Relaxed structures: ZnGa2S4

In a sheet of ZnGa2S4, one Zn atom in 4 was replaced by Al, Cu or In. All runs used one cell of 28 atoms, in which the atoms and the in-plane lattice relaxed.

A sheet of ZnGa2S4, relaxed in PBEsol:
28
Lattice="7.3105 0 0 -3.6553 6.3311 0 0 0 22.0034" pbc="T T F"
S 0 0 6.518
S 3.655 0 6.518
S -1.828 3.166 6.518
S 1.828 3.166 6.518
Ga 1.828 1.055 7.54
Ga 5.483 1.055 7.54
Ga 0 4.221 7.54
Ga 3.655 4.221 7.54
S 1.828 1.055 9.735
S 5.483 1.055 9.735
S 0 4.221 9.735
S 3.655 4.221 9.735
Zn 0 0 11.002
Zn 3.655 0 11.002
Zn -1.828 3.166 11.002
Zn 1.828 3.166 11.002
S 0 2.11 12.269
S 3.655 2.11 12.269
S -1.828 5.276 12.269
S 1.828 5.276 12.269
Ga 0 2.11 14.463
Ga 3.655 2.11 14.463
Ga -1.828 5.276 14.463
Ga 1.828 5.276 14.463
S 0 0 15.485
S 3.655 0 15.485
S -1.828 3.166 15.485
S 1.828 3.166 15.485

Al substituting for Zn in a sheet of ZnGa2S4, 1 in 4, relaxed in PBEsol:
28
Lattice="7.3585 0 0 -3.6793 6.3727 0 0 0 22.0034" pbc="T T F"
S 0 0 6.488
S -1.824 3.195 6.578
S 1.824 3.195 6.578
S 0 6.355 6.578
Ga 1.811 1.046 7.503
Ga 5.547 1.046 7.503
Ga 3.679 4.281 7.503
Ga 0 4.248 7.57
S 1.79 1.034 9.743
S 5.568 1.034 9.743
S 3.679 4.306 9.743
S 0 4.248 9.784
Al 0 0 11.002
Zn 3.679 0 11.002
Zn -1.84 3.186 11.002
Zn 1.84 3.186 11.002
S 3.679 2.124 12.22
S 0 2.067 12.261
S -1.889 5.339 12.261
S 1.889 5.339 12.261
Ga 3.679 2.124 14.434
Ga 0 2.091 14.5
Ga -1.868 5.327 14.5
Ga 1.868 5.327 14.5
S 3.679 0.017 15.426
S 1.855 3.178 15.426
S 5.504 3.178 15.426
S 0 0 15.516

Cu substituting for Zn in a sheet of ZnGa2S4, 1 in 4, spin-polarized, relaxed in PBEsol:
28
Lattice="7.277 0 0 -3.6385 6.302 0 0 0 22.0034" pbc="T T F"
S 0 0 6.526
S 3.638 0.003 6.515
S 1.821 3.15 6.515
S 5.456 3.15 6.515
Ga 0 4.201 7.534
Ga 1.822 1.052 7.554
Ga 5.455 1.052 7.554
Ga 3.638 4.198 7.554
S 0 4.201 9.728
S 1.788 1.032 9.756
S 5.489 1.032 9.756
S 3.638 4.238 9.756
Cu 0 0 11.002
Zn 3.638 0 11.002
Zn -1.819 3.151 11.002
Zn 1.819 3.151 11.002
S 0 2.064 12.248
S -1.851 5.27 12.248
S 1.851 5.27 12.248
S 3.638 2.101 12.276
Ga 0 2.104 14.45
Ga -1.816 5.25 14.45
Ga 1.816 5.25 14.45
Ga 3.638 2.101 14.47
S 0 0 15.477
S -1.817 3.152 15.488
S 1.817 3.152 15.488
S 0 6.3 15.488

In substituting for Zn in a sheet of ZnGa2S4, 1 in 4, relaxed in PBEsol:
28
Lattice="7.4135 0 0 -3.7067 6.4203 0 0 0 22.0034" pbc="T T F"
S 0 0 6.53
S -1.835 3.221 6.516
S 1.835 3.221 6.516
S 0 6.399 6.516
Ga 1.863 1.075 7.459
Ga 5.551 1.075 7.459
Ga 0 4.28 7.525
Ga 3.707 4.269 7.459
S 1.933 1.116 9.689
S 5.481 1.116 9.689
S 3.707 4.189 9.689
S 0 4.28 9.745
In 0 0 11.002
Zn 3.707 0 11.002
Zn -1.853 3.21 11.002
Zn 1.853 3.21 11.002
S 3.707 2.14 12.258
S 0 2.232 12.315
S -1.774 5.304 12.315
S 1.774 5.304 12.315
Ga 3.707 2.14 14.478
Ga 0 2.151 14.544
Ga -1.844 5.345 14.544
Ga 1.844 5.345 14.544
S 0 0 15.474
S 3.707 0.021 15.487
S 1.872 3.2 15.487
S 5.542 3.2 15.487
